Orthorhombic TaCoAs from first principles

The starting structure is Materials Project mp-1208576.

VASP relaxed the atoms and the lattice in PBE, with PBE PAW potentials (Co, As, Ta_pv), a 520 eV cutoff, Gaussian smearing of 0.1 eV and 4×7×4 k-points along the computed cell's own vectors. The spins are collinear and spin–orbit coupling is left out, so no moment has an orbital part. An atom's moment is the part within a sphere round it, so the atoms' moments needn't add up to the cell's.

Computing times, on virtual CPUs of a shared server
Method | k-points | Work | Runs | Total CPU time
PBE (VASP) | 4×7×4 | 1 cell of 12 atoms, relaxed | 6 | 2.6 h
A total includes any relaxation, mostly from another method's geometry, and further runs for band edges, spin states, other properties or references, whose cells and meshes can differ.

The PBE formation energy is against the pure elements, each relaxed by the same method, and has no fitted corrections. In a test on known compounds, such values lay typically 0.05 eV per atom from measured enthalpies, and over 0.18 in one case of ten. It doesn't show whether the crystal is stable against other compounds.

Property | Method and value
Net spin moment of the 12-atom cell | PBE gives 0.00 μB
Formation energy | PBE gives −0.414 eV/atom
Volume | PBE gives 14.04 Å³ per atom

In PBE the state given has no atom with a moment of 0.1 μB or more, and no gap or one of under 0.1 eV. Its spins started with sizes of 2.5 μB on Co. The crystal was first relaxed from a start with parallel spins, and two other patterns of signs were then tried at that geometry. Both ended with much the same moments as the first. An order that wasn't tried may lie lower. The relaxation kept the symmetry of the atoms and their starting spins. Any distortions of under 0.02 Å were then averaged out.

The crystal is orthorhombic (Pnma). Its 12-atom cell in JSON:
{"lattice_angstrom": [[6.2805, 0.0, 0.0], [0.0, 3.7455, 0.0], [0.0, 0.0, 7.1638]], "species": ["Co", "Co", "Co", "Co", "As", "As", "As", "As", "Ta", "Ta", "Ta", "Ta"], "fractional": [[0.657, 0.25, 0.4321], [0.343, 0.75, 0.5679], [0.843, 0.75, 0.9321], [0.157, 0.25, 0.0679], [0.7833, 0.25, 0.1204], [0.2167, 0.75, 0.8796], [0.7167, 0.75, 0.6204], [0.2833, 0.25, 0.3796], [0.5216, 0.25, 0.8294], [0.4784, 0.75, 0.1706], [0.9784, 0.75, 0.3294], [0.0216, 0.25, 0.6706]]}

Spin moments in μB, in the same order of atoms:
PBE: 0.00 0.00 0.00 0.00 0.00 0.00 0.00 0.00 0.00 0.00 0.00 0.00